Relaxed structures: LiPd2Sn

One point defect at a time was put into LiPd2Sn: Sn-on-Li antisite; Pd vacancy. The perfect cell has 32 atoms. Its lattice was held, and the atoms relaxed.

A neutral Sn-on-Li antisite in LiPd2Sn (Fm-3m), 32-atom cell, relaxed in PBE (VASP):
{"group": "Fm-3m", "cell": {"a": 12.704}, "sites": [["Li", "4a", 0, 0, 0], ["Li", "24d", 0, 0.25, 0.25], ["Pd", "32f", 0.1245, 0.1245, 0.3755], ["Pd", "32f", 0.1266, 0.1266, 0.1266], ["Sn", "4b", 0, 0, 0.5], ["Sn", "8c", 0.25, 0.25, 0.25], ["Sn", "24e", 0, 0, 0.2423]]}

A neutral Pd vacancy in LiPd2Sn (Fm-3m), 32-atom cell, relaxed in PBE (VASP):
{"group": "F-43m", "cell": {"a": 12.704}, "sites": [["Li", "16e", 0.1239, 0.1239, 0.3761], ["Li", "16e", 0.1296, 0.1296, 0.8704], ["Pd", "4a", 0, 0, 0], ["Pd", "4b", 0, 0, 0.5], ["Pd", "4c", 0.25, 0.25, 0.25], ["Pd", "24f", 0, 0, 0.2503], ["Pd", "24g", 0.0039, 0.25, 0.25], ["Sn", "16e", 0.1244, 0.1244, 0.1244], ["Sn", "16e", 0.1277, 0.1277, 0.6277]]}
